Relaxed structures: InAs

In InAs, every In atom was replaced by Al or Ga. Each began in the structure of InAs, and the atoms and the lattice relaxed within its symmetry.

AlAs (Fm-3m), relaxed in PBEsol:
{"group": "Fm-3m", "cell": {"a": 5.245}, "sites": [["Al", "4b", 0, 0, 0.5], ["As", "4a", 0, 0, 0]]}

GaAs (Fm-3m), held on the lattice of InAs, relaxed in PBEsol:
{"group": "Fm-3m", "cell": {"a": 5.65}, "sites": [["As", "4a", 0, 0, 0], ["Ga", "4b", 0, 0, 0.5]]}
